Relaxed structures: MgZn2S3

In strained MgZn2S3, one Zn atom in 8 (site 1 of 2) was replaced by Ga or Sn. All runs used one cell of 24 atoms, in which the atoms and the lattice normal to the strained plane relaxed.

MgZn2S3 (P3m1), under +1% of biaxial strain in the (0001) plane ({111} on the underlying cubic axes), relaxed in LDA (GPAW):
{"group": "P3m1", "cell": {"a": 3.838, "c": 9.305}, "sites": [["Mg", "1a", 0, 0, 0.0001], ["S", "1a", 0, 0, 0.2608], ["S", "1b", "1/3", "2/3", 0.5842], ["S", "1c", "2/3", "1/3", 0.9067], ["Zn", "1b", "1/3", "2/3", 0.3379], ["Zn", "1c", "2/3", "1/3", 0.6603]]}

Ga substituting for Zn (site 1 of 2) in MgZn2S3 (P3m1), under +1% of biaxial strain in the (0001) plane ({111} on the underlying cubic axes), 1 in 8, relaxed in LDA (GPAW) (doubtful):
{"group": "P3m1", "cell": {"a": 7.676, "c": 9.374}, "sites": [["Ga", "1a", 0, 0, 0.3486], ["Mg", "1c", "2/3", "1/3", 0.0047], ["Mg", "3d", 0.1668, 0.3337, 0.9959], ["S", "1a", 0, 0, 0.09], ["S", "1b", "1/3", "2/3", 0.4146], ["S", "1c", "2/3", "1/3", 0.7465], ["S", "3d", 0.0024, 0.5012, 0.0927], ["S", "3d", 0.1668, 0.3337, 0.7368], ["S", "3d", 0.3507, 0.1754, 0.4191], ["Zn", "1b", "1/3", "2/3", 0.6597], ["Zn", "3d", 0.0022, 0.5011, 0.3367], ["Zn", "3d", 0.3369, 0.1685, 0.6642]]}

Sn substituting for Zn (site 1 of 2) in MgZn2S3 (P3m1), under +1% of biaxial strain in the (0001) plane ({111} on the underlying cubic axes), 1 in 8, relaxed in LDA (GPAW):
{"group": "P3m1", "cell": {"a": 7.676, "c": 9.603}, "sites": [["Mg", "1c", "2/3", "1/3", 0.0126], ["Mg", "3d", 0.1742, 0.3485, 0.9894], ["S", "1a", 0, 0, 0.0161], ["S", "1b", "1/3", "2/3", 0.4122], ["S", "1c", "2/3", "1/3", 0.7594], ["S", "3d", 0.0031, 0.5015, 0.1022], ["S", "3d", 0.1711, 0.3422, 0.7349], ["S", "3d", 0.3569, 0.1784, 0.4346], ["Sn", "1a", 0, 0, 0.3121], ["Zn", "1b", "1/3", "2/3", 0.6496], ["Zn", "3d", 0.337, 0.1685, 0.6746], ["Zn", "3d", 0.5005, 0.001, 0.3434]]}
